Relaxed structures: Pd3Cu

The outermost plane of Cu on both faces of a (0001) film of Pd3Cu was replaced by Mn, Zn or Au. The film has 16 atoms in its cell. They relaxed, at the in-plane lattice that an earlier step gave it.

A (0001) film of Pd3Cu, about 9 Å thick, relaxed in PBEsol:
16
Lattice="5.3644 0 0 -2.6822 4.6457 0 0 0 19.6638" pbc="T T F"
Pd 1.351 0.78 6.511
Pd 4.013 0.78 6.511
Pd 2.682 3.086 6.511
Cu 0 3.097 6.564
Cu 2.682 1.549 8.709
Pd 0 1.56 8.731
Pd -1.331 3.866 8.731
Pd 1.331 3.866 8.731
Pd 1.351 0.78 10.933
Pd 4.014 0.78 10.933
Pd 2.682 3.086 10.933
Cu 0 3.097 10.954
Cu 2.682 1.549 13.1
Pd 0 1.56 13.152
Pd -1.331 3.866 13.152
Pd 1.331 3.866 13.152

A (0001) film of Pd3Cu, about 9 Å thick, with Mn for the outermost Cu, spin-polarized, relaxed in PBEsol:
16
Lattice="5.3644 0 0 -2.6822 4.6457 0 0 0 19.637" pbc="T T F"
Pd 1.352 0.78 6.469
Pd 4.013 0.78 6.469
Mn 0 3.097 6.526
Pd 2.682 3.085 6.469
Cu 2.682 1.549 8.686
Pd 0 1.558 8.703
Pd -1.333 3.867 8.703
Pd 1.333 3.867 8.703
Pd 1.349 0.779 10.934
Pd 4.015 0.779 10.934
Pd 2.682 3.088 10.934
Cu 0 3.097 10.951
Mn 2.682 1.549 13.111
Pd 0 1.561 13.168
Pd -1.331 3.865 13.168
Pd 1.331 3.865 13.168

A (0001) film of Pd3Cu, about 9 Å thick, with Zn for the outermost Cu, relaxed in PBEsol:
16
Lattice="5.3644 0 0 -2.6822 4.6457 0 0 0 19.637" pbc="T T F"
Pd 1.352 0.781 6.473
Pd 4.012 0.781 6.473
Zn 0 3.097 6.512
Pd 2.682 3.084 6.473
Cu 2.682 1.549 8.693
Pd 0 1.557 8.703
Pd -1.334 3.867 8.703
Pd 1.334 3.867 8.703
Pd 1.348 0.778 10.934
Pd 4.016 0.778 10.934
Cu 0 3.097 10.944
Pd 2.682 3.089 10.934
Zn 2.682 1.549 13.125
Pd 0 1.562 13.164
Pd -1.33 3.865 13.164
Pd 1.33 3.865 13.164

A (0001) film of Pd3Cu, about 9 Å thick, with Au for the outermost Cu, relaxed in PBEsol:
16
Lattice="5.3644 0 0 -2.6822 4.6457 0 0 0 19.637" pbc="T T F"
Au 0 3.097 6.31
Pd 1.348 0.779 6.477
Pd 4.016 0.779 6.477
Pd 2.682 3.089 6.477
Cu 2.682 1.549 8.688
Pd 0 1.56 8.722
Pd -1.331 3.866 8.722
Pd 1.331 3.866 8.722
Pd 1.351 0.78 10.915
Pd 4.013 0.78 10.915
Cu 0 3.097 10.949
Pd 2.682 3.086 10.915
Pd 0 1.557 13.16
Pd -1.334 3.867 13.16
Pd 1.334 3.867 13.16
Au 2.682 1.549 13.327
